Relaxed structures: ScTi3In3

Films of ScTi3In3 with (0001) faces were cut to different thicknesses. Each has the bulk's composition, and bare surfaces. Indices refer to the conventional cell of the ordered crystal (P63/m). The in-plane lattice was held at the bulk's, and all atoms relaxed.

The (0001) surface of ScTi3In3 (P63/m), 4.7 Å film, relaxed in r2SCAN:
14
Lattice="8.257 0 0 -4.1285 7.1508 0 0 0 15.3416" pbc="T T F"
In 4.756 0.57 6.365
In 2.244 2.747 6.365
In 5.385 3.834 6.365
Sc 0 4.767 6.47
Ti -0.7 1.513 6.618
Ti 3.168 5.788 6.618
Ti -2.468 7 6.618
Ti 6.597 0.151 8.724
Ti 0.961 1.363 8.724
Ti 4.828 5.638 8.724
Sc 4.129 2.384 8.871
In -1.257 3.317 8.976
In 1.884 4.404 8.976
In -0.627 6.581 8.976

The (0001) surface of ScTi3In3 (P63/m), 4.7 Å film, relaxed in PBEsol:
14
Lattice="8.1773 0 0 -4.0886 7.0817 0 0 0 15.3416" pbc="T T F"
In 4.712 0.574 6.372
In 2.229 2.714 6.372
In 5.324 3.794 6.372
Sc 0 4.721 6.476
Ti -0.68 1.522 6.637
Ti 3.11 5.732 6.637
Ti -2.431 6.909 6.637
Ti 6.519 0.172 8.705
Ti 0.978 1.35 8.705
Ti 4.768 5.56 8.705
Sc 4.089 2.361 8.865
In -1.236 3.288 8.97
In 1.859 4.368 8.97
In -0.624 6.508 8.97

The (0001) surface of ScTi3In3 (P63/m), 7.0 Å film, relaxed in r2SCAN:
21
Lattice="8.257 0 0 -4.1285 7.1508 0 0 0 17.6833" pbc="T T F"
In 4.763 0.554 6.305
In 2.227 2.749 6.305
In 5.395 3.848 6.305
Sc 0 4.767 6.426
Ti -0.733 1.496 6.602
Ti 3.199 5.768 6.602
Ti -2.467 7.037 6.602
Ti 6.52 0.106 8.842
Ti 0.96 1.451 8.842
Sc 4.129 2.384 8.842
In -1.258 3.275 8.842
In 1.921 4.423 8.842
Ti 4.905 5.594 8.842
In -0.663 6.603 8.842
Ti -0.733 1.496 11.081
Ti 3.199 5.768 11.081
Ti -2.467 7.037 11.081
Sc 0 4.767 11.257
In 4.763 0.554 11.378
In 2.227 2.749 11.378
In 5.395 3.848 11.378

The (0001) surface of ScTi3In3 (P63/m), 7.0 Å film, relaxed in PBEsol:
21
Lattice="8.1773 0 0 -4.0886 7.0817 0 0 0 17.6833" pbc="T T F"
In 4.729 0.562 6.321
In 2.211 2.705 6.321
In 5.326 3.815 6.321
Sc 0 4.721 6.424
Ti -0.712 1.509 6.652
Ti 3.138 5.71 6.652
Ti -2.426 6.944 6.652
Ti 6.461 0.122 8.842
Ti 0.964 1.425 8.842
Sc 4.089 2.361 8.842
In -1.246 3.272 8.842
In 1.878 4.367 8.842
Ti 4.841 5.534 8.842
In -0.632 6.525 8.842
Ti -0.712 1.509 11.031
Ti 3.138 5.71 11.031
Ti -2.426 6.944 11.031
Sc 0 4.721 11.259
In 4.729 0.562 11.362
In 2.211 2.705 11.362
In 5.326 3.815 11.362

The (0001) surface of ScTi3In3 (P63/m), 9.4 Å film, relaxed in r2SCAN:
28
Lattice="8.257 0 0 -4.1285 7.1508 0 0 0 20.0249" pbc="T T F"
In 4.762 0.544 6.306
In 2.219 2.754 6.306
In 5.405 3.852 6.306
Sc 0 4.767 6.445
Ti -0.73 1.488 6.597
Ti 3.204 5.775 6.597
Ti -2.475 7.038 6.597
Ti 6.53 0.093 8.787
Ti 0.944 1.449 8.787
Sc 4.129 2.384 8.77
In -1.23 3.254 8.827
In 1.925 4.459 8.827
Ti 4.912 5.609 8.787
In -0.696 6.589 8.827
In 4.824 0.562 11.198
Ti -0.783 1.542 11.238
In 2.203 2.692 11.198
In 5.358 3.897 11.198
Ti 3.185 5.701 11.238
Ti -2.401 7.058 11.238
Sc 0 4.767 11.254
Ti 6.603 0.112 13.428
Ti 0.924 1.376 13.428
Ti 4.858 5.662 13.428
Sc 4.129 2.384 13.58
In -1.276 3.299 13.719
In 1.91 4.396 13.719
In -0.634 6.606 13.719

The (0001) surface of ScTi3In3 (P63/m), 9.4 Å film, relaxed in PBEsol:
28
Lattice="8.1773 0 0 -4.0886 7.0817 0 0 0 20.0249" pbc="T T F"
In 4.726 0.548 6.335
In 2.2 2.715 6.335
In 5.34 3.819 6.335
Sc 0 4.721 6.468
Ti -0.712 1.489 6.642
Ti 3.155 5.72 6.642
Ti -2.443 6.954 6.642
Ti 6.471 0.109 8.802
Ti 0.947 1.423 8.802
Sc 4.089 2.361 8.772
In -1.214 3.237 8.839
In 1.892 4.412 8.839
Ti 4.847 5.55 8.802
In -0.679 6.514 8.839
In 4.767 0.567 11.186
Ti -0.759 1.532 11.223
In 2.196 2.669 11.186
In 5.302 3.845 11.186
Ti 3.141 5.659 11.223
Ti -2.382 6.973 11.223
Sc 0 4.721 11.253
Ti 6.531 0.128 13.383
Ti 0.934 1.361 13.383
Ti 4.801 5.592 13.383
Sc 4.089 2.361 13.557
In -1.251 3.263 13.69
In 1.889 4.367 13.69
In -0.637 6.534 13.69
